Relaxed structures: Mg3Ga2Si3N8

In Mg3Ga2Si3N8, one Ga atom in 4 (site 1 of 2) was replaced by Al, Ni or Sn. All runs used one cell of 32 atoms, in which the atoms and the lattice relaxed.

Mg3Ga2Si3N8 (P-4), relaxed in r2SCAN:
{"group": "P-4", "cell": {"a": 4.512, "c": 8.476}, "sites": [["Ga", "1a", 0, 0, 0], ["Ga", "1b", 0, 0, 0.5], ["Mg", "1c", 0.5, 0.5, 0], ["Mg", "2g", 0, 0.5, 0.2528], ["N", "4h", 0.2098, 0.2664, 0.8589], ["N", "4h", 0.2403, 0.7002, 0.6144], ["Si", "1d", 0.5, 0.5, 0.5], ["Si", "2g", 0, 0.5, 0.7475]]}

Mg3Ga2Si3N8 (P-4), relaxed in PBEsol:
{"group": "P-4", "cell": {"a": 4.521, "c": 8.475}, "sites": [["Ga", "1a", 0, 0, 0], ["Ga", "1b", 0, 0, 0.5], ["Mg", "1c", 0.5, 0.5, 0], ["Mg", "2g", 0, 0.5, 0.2529], ["N", "4h", 0.2101, 0.266, 0.8591], ["N", "4h", 0.24, 0.7005, 0.6143], ["Si", "1d", 0.5, 0.5, 0.5], ["Si", "2g", 0, 0.5, 0.7474]]}

Al substituting for Ga (site 1 of 2) in Mg3Ga2Si3N8 (P-4), 1 in 4, relaxed in r2SCAN:
{"group": "I-4", "cell": {"a": 6.373, "c": 16.903}, "sites": [["Al", "2a", 0, 0, 0], ["Ga", "2b", 0, 0, 0.5], ["Ga", "4e", 0, 0, 0.2511], ["Mg", "4f", 0, 0.5, 0.0001], ["Mg", "8g", 0.2481, 0.249, 0.8743], ["N", "8g", 0.0277, 0.7619, 0.4293], ["N", "8g", 0.0296, 0.768, 0.9317], ["N", "8g", 0.0297, 0.2691, 0.193], ["N", "8g", 0.0297, 0.2713, 0.6921], ["Si", "2c", 0, 0.5, 0.25], ["Si", "2d", 0, 0.5, 0.75], ["Si", "8g", 0.2489, 0.7511, 0.8744]]}

Al substituting for Ga (site 1 of 2) in Mg3Ga2Si3N8 (P-4), 1 in 4, relaxed in PBEsol:
{"group": "I-4", "cell": {"a": 6.385, "c": 16.91}, "sites": [["Al", "2a", 0, 0, 0], ["Ga", "2b", 0, 0, 0.5], ["Ga", "4e", 0, 0, 0.2511], ["Mg", "4f", 0, 0.5, 0.0001], ["Mg", "8g", 0.2481, 0.249, 0.8742], ["N", "8g", 0.0274, 0.762, 0.4294], ["N", "8g", 0.0293, 0.7678, 0.9317], ["N", "8g", 0.0296, 0.2709, 0.6921], ["N", "8g", 0.0297, 0.2688, 0.193], ["Si", "2c", 0, 0.5, 0.25], ["Si", "2d", 0, 0.5, 0.75], ["Si", "8g", 0.2489, 0.7509, 0.8743]]}

Ni substituting for Ga (site 1 of 2) in Mg3Ga2Si3N8 (P-4), 1 in 4, spin-polarized, relaxed in r2SCAN:
{"group": "I-4", "cell": {"a": 6.371, "c": 16.985}, "sites": [["Ga", "2b", 0, 0, 0.5], ["Ga", "4e", 0, 0, 0.2501], ["Mg", "4f", 0, 0.5, 0.0005], ["Mg", "8g", 0.248, 0.7504, 0.1256], ["N", "8g", 0.0282, 0.7621, 0.4294], ["N", "8g", 0.0289, 0.2701, 0.6926], ["N", "8g", 0.029, 0.7628, 0.9295], ["N", "8g", 0.0297, 0.2702, 0.1929], ["Ni", "2a", 0, 0, 0], ["Si", "2c", 0, 0.5, 0.25], ["Si", "2d", 0, 0.5, 0.75], ["Si", "8g", 0.2492, 0.7497, 0.3736]]}

Ni substituting for Ga (site 1 of 2) in Mg3Ga2Si3N8 (P-4), 1 in 4, spin-polarized, relaxed in PBEsol:
{"group": "I-4", "cell": {"a": 6.38, "c": 16.982}, "sites": [["Ga", "2b", 0, 0, 0.5], ["Ga", "4e", 0, 0, 0.2503], ["Mg", "4f", 0, 0.5, 0.0006], ["Mg", "8g", 0.2474, 0.7508, 0.1254], ["N", "8g", 0.0277, 0.7622, 0.4296], ["N", "8g", 0.0286, 0.27, 0.6925], ["N", "8g", 0.0291, 0.7638, 0.9299], ["N", "8g", 0.0296, 0.2698, 0.193], ["Ni", "2a", 0, 0, 0], ["Si", "2c", 0, 0.5, 0.25], ["Si", "2d", 0, 0.5, 0.75], ["Si", "8g", 0.2491, 0.7495, 0.3735]]}

Sn substituting for Ga (site 1 of 2) in Mg3Ga2Si3N8 (P-4), 1 in 4, relaxed in r2SCAN:
{"group": "I-4", "cell": {"a": 6.426, "c": 17.17}, "sites": [["Ga", "2b", 0, 0, 0.5], ["Ga", "4e", 0, 0, 0.2475], ["Mg", "4f", 0, 0.5, 0.0003], ["Mg", "8g", 0.243, 0.2458, 0.3704], ["N", "8g", 0.0261, 0.7499, 0.9249], ["N", "8g", 0.0305, 0.2685, 0.6943], ["N", "8g", 0.0308, 0.2728, 0.1922], ["N", "8g", 0.0314, 0.7624, 0.4301], ["Si", "2c", 0, 0.5, 0.25], ["Si", "2d", 0, 0.5, 0.75], ["Si", "8g", 0.2463, 0.7532, 0.3712], ["Sn", "2a", 0, 0, 0]]}

Sn substituting for Ga (site 1 of 2) in Mg3Ga2Si3N8 (P-4), 1 in 4, relaxed in PBEsol:
{"group": "I-4", "cell": {"a": 6.434, "c": 17.167}, "sites": [["Ga", "2b", 0, 0, 0.5], ["Ga", "4e", 0, 0, 0.2476], ["Mg", "4f", 0, 0.5, 0.0004], ["Mg", "8g", 0.2427, 0.2458, 0.3703], ["N", "8g", 0.0255, 0.7502, 0.9251], ["N", "8g", 0.0305, 0.2723, 0.1922], ["N", "8g", 0.0305, 0.2683, 0.6942], ["N", "8g", 0.0312, 0.7623, 0.4303], ["Si", "2c", 0, 0.5, 0.25], ["Si", "2d", 0, 0.5, 0.75], ["Si", "8g", 0.2463, 0.7529, 0.3713], ["Sn", "2a", 0, 0, 0]]}
